Relaxed structures: BaSrMg2

Films of BaSrMg2 with (010) faces were cut to different thicknesses. Each has the bulk's composition, and bare surfaces. Indices refer to the conventional cell of the ordered crystal (Cm). The in-plane lattice was held at the bulk's, and all atoms relaxed.

The (010) surface of BaSrMg2 (Cm), 4.1 Å film, relaxed in PBE (VASP):
8
Lattice="12.4142 0.0006 0 -0.5382 6.1774 0 0 0 15.0342" pbc="T T F"
Ba 1.305 4.711 5.92
Sr 10.577 1.463 6.1
Mg 4.486 1.529 7.008
Mg 7.385 4.653 7.025
Mg 1.447 1.564 8.01
Mg 10.424 4.618 8.026
Sr 4.101 4.551 8.934
Ba 7.781 1.623 9.115

The (010) surface of BaSrMg2 (Cm), 6.1 Å film, relaxed in PBE (VASP):
12
Lattice="12.4142 0.0006 0 -0.5382 6.1774 0 0 0 17.0685" pbc="T T F"
Ba 1.241 4.566 6.258
Sr 10.652 1.57 6.42
Mg 3.706 1.524 7.036
Mg 8.165 4.723 7.001
Mg 0.995 1.392 8.534
Ba 7.196 1.608 8.534
Sr 4.668 4.626 8.534
Mg 10.87 4.677 8.534
Mg 3.706 1.524 10.032
Mg 8.165 4.723 10.067
Sr 10.652 1.57 10.649
Ba 1.241 4.566 10.811

The (010) surface of BaSrMg2 (Cm), 8.1 Å film, relaxed in PBE (VASP):
16
Lattice="12.4142 0.0006 0 -0.5382 6.1774 0 0 0 19.1027" pbc="T T F"
Ba 0.998 4.685 6.401
Sr 10.878 1.46 6.637
Mg 8.028 4.755 6.861
Mg 3.867 1.449 7
Ba 7.376 1.627 8.476
Sr 4.535 4.552 8.454
Mg 1.517 1.676 8.716
Mg 10.304 4.508 8.763
Mg 4.366 1.419 10.34
Mg 7.455 4.765 10.386
Sr 11.011 1.464 10.649
Ba 0.9 4.716 10.627
Mg 9.805 4.538 12.103
Mg 2.09 1.666 12.242
Sr 4.402 4.548 12.465
Ba 7.474 1.596 12.702
